Relaxed structures: PbSn2HgTe4

In PbSn2HgTe4, a fraction x of the Hg atoms was replaced by Cd. Every composition used one cell of 16 atoms with 2 of these sites, and the atoms and the lattice relaxed.

PbSn2HgTe4 (Pmmm), relaxed in r2SCAN (VASP):
{"group": "Pmmm", "cell": {"a": 4.482, "b": 6.37, "c": 8.937}, "sites": [["Hg", "1c", 0, 0, 0.5], ["Pb", "1a", 0, 0, 0], ["Sn", "2t", 0.5, 0.5, 0.2539], ["Te", "1e", 0, 0.5, 0], ["Te", "1g", 0, 0.5, 0.5], ["Te", "2s", 0.5, 0, 0.262]]}

PbSn2HgTe4 (Pmmm), relaxed in PBEsol (VASP):
{"group": "Pmmm", "cell": {"a": 4.431, "b": 6.276, "c": 8.808}, "sites": [["Hg", "1c", 0, 0, 0.5], ["Pb", "1a", 0, 0, 0], ["Sn", "2t", 0.5, 0.5, 0.2534], ["Te", "1e", 0, 0.5, 0], ["Te", "1g", 0, 0.5, 0.5], ["Te", "2s", 0.5, 0, 0.263]]}

PbSn2HgTe4 (Pmmm), relaxed in SG4 (VASP):
{"group": "Pmmm", "cell": {"a": 4.417, "b": 6.246, "c": 8.761}, "sites": [["Hg", "1c", 0, 0, 0.5], ["Pb", "1a", 0, 0, 0], ["Sn", "2t", 0.5, 0.5, 0.2533], ["Te", "1e", 0, 0.5, 0], ["Te", "1g", 0, 0.5, 0.5], ["Te", "2s", 0.5, 0, 0.2634]]}

Pb2Sn4CdHgTe8 (Fmmm), relaxed in PBEsol (VASP):
{"group": "Fmmm", "cell": {"a": 8.848, "b": 12.572, "c": 17.619}, "sites": [["Cd", "4a", 0, 0, 0], ["Hg", "4b", 0, 0, 0.5], ["Pb", "8i", 0, 0, 0.2494], ["Sn", "16j", 0.25, 0.25, 0.1232], ["Te", "8c", 0, 0.25, 0.25], ["Te", "8h", 0, 0.2426, 0], ["Te", "16n", 0.2499, 0, 0.3826]]}

Pb2Sn4CdHgTe8 (Fmmm), relaxed in SG4 (VASP):
{"group": "Fmmm", "cell": {"a": 8.82, "b": 12.514, "c": 17.531}, "sites": [["Cd", "4a", 0, 0, 0], ["Hg", "4b", 0, 0, 0.5], ["Pb", "8i", 0, 0, 0.2493], ["Sn", "16j", 0.25, 0.25, 0.1232], ["Te", "8c", 0, 0.25, 0.25], ["Te", "8h", 0, 0.2435, 0], ["Te", "16n", 0.2498, 0, 0.1173]]}

PbSn2CdTe4 (Pmmm), relaxed in SG4 (VASP):
{"group": "Pmmm", "cell": {"a": 4.401, "b": 6.255, "c": 8.783}, "sites": [["Cd", "1c", 0, 0, 0.5], ["Pb", "1a", 0, 0, 0], ["Sn", "2t", 0.5, 0.5, 0.2534], ["Te", "1e", 0, 0.5, 0], ["Te", "1g", 0, 0.5, 0.5], ["Te", "2s", 0.5, 0, 0.2673]]}
